Cubic Ba8FeRh4 from first principles

The starting structure is that of Sr8Rh5 (Pm-3m), with the Rh on one of its sites replaced by Fe, and Sr replaced by Ba.

Method
VASP relaxed the atoms and the lattice in PBE, with PBE PAW potentials (Fe_pv, Rh_pv, Ba_sv_GW), a 520 eV cutoff, Gaussian smearing of 0.1 eV and 3×3×3 k-points along the computed cell's own vectors. The spins are collinear and spin–orbit coupling is left out, so no moment has an orbital part. An atom's moment is the part within a sphere round it, so the atoms' moments needn't add up to the cell's. In a test, such moments on V to Ni lay typically 0.2 to 0.4 μB from measured ordered moments. In a test, a search of spin orders like the one below ended with antiparallel spins for three in four known antiferromagnets, and with parallel ones for seven in eight ferromagnets.

Computing times, on virtual CPUs of a shared server
Method | k-points | Work | Runs | Total CPU time
PBE (VASP) | 3×3×3 | 1 cell of 26 atoms, relaxed | 8 | 30 h
A total includes any relaxation, mostly from another method's geometry, and further runs for band edges, spin states, other properties or references, whose cells and meshes can differ.

The PBE formation energy is against the pure elements, each relaxed by the same method, and has no fitted corrections. In a test on known compounds, such values lay typically 0.05 eV per atom from measured enthalpies, and over 0.18 in one case of ten.

Results
Net spin moment of the 26-atom cell: PBE gives 0.00 μB
Formation energy: PBE gives 0.077 eV/atom
Volume: PBE gives 34.85 Å³ per atom

In PBE the state given has antiparallel spins that cancel, and no gap or one of under 0.1 eV. Its spins started with sizes of 3 μB on Fe. The cell was doubled to hold this order. The crystal was first relaxed from a start with parallel spins, and two other patterns of signs were then tried at that geometry. The lower lay 16 meV per atom of Fe below the first state, so it was relaxed in its turn and is the one given. The first had parallel spins, with a net moment of 6.15 μB for this cell. An order that wasn't tried may lie lower. The relaxation kept the symmetry of the atoms and their starting spins. Any distortions of under 0.02 Å were then averaged out.

As the formation energy is positive, the crystal is unstable against its elements in this method.

Structure
The crystal is cubic (Pm-3m). Its 26-atom cell in POSCAR format:
Ba8FeRh4
1.0
7.6805 7.6805 0
7.6805 0 7.6805
7.6805 -7.6805 0
Fe Rh Ba
2 8 16
Direct
0 0 0
0.5 0 0.5
0.5 0 0
0 0.5 0
0 0.5 0.5
0.25 0.5 0.75
0 0 0.5
0.5 0.5 0.5
0.5 0.5 0
0.75 0.5 0.25
0.8908 0.7395 0.6302
0.3698 0.2605 0.6302
0.3698 0.2605 0.1092
0.3698 0.7395 0.6302
0.6092 0.2605 0.8698
0.1302 0.7395 0.8698
0.1302 0.7395 0.3908
0.1302 0.2605 0.8698
0.3908 0.7395 0.1302
0.8698 0.2605 0.1302
0.8698 0.2605 0.6092
0.8698 0.7395 0.1302
0.1092 0.2605 0.3698
0.6302 0.7395 0.3698
0.6302 0.7395 0.8908
0.6302 0.2605 0.3698

Spin moments in μB, in the same order of atoms:
PBE: 2.82 −2.82 0.00 0.00 0.00 0.00 0.00 0.00 0.00 0.00 0.01 0.01 0.01 0.01 −0.01 −0.01 −0.01 −0.01 −0.01 −0.01 −0.01 −0.01 0.01 0.01 0.01 0.01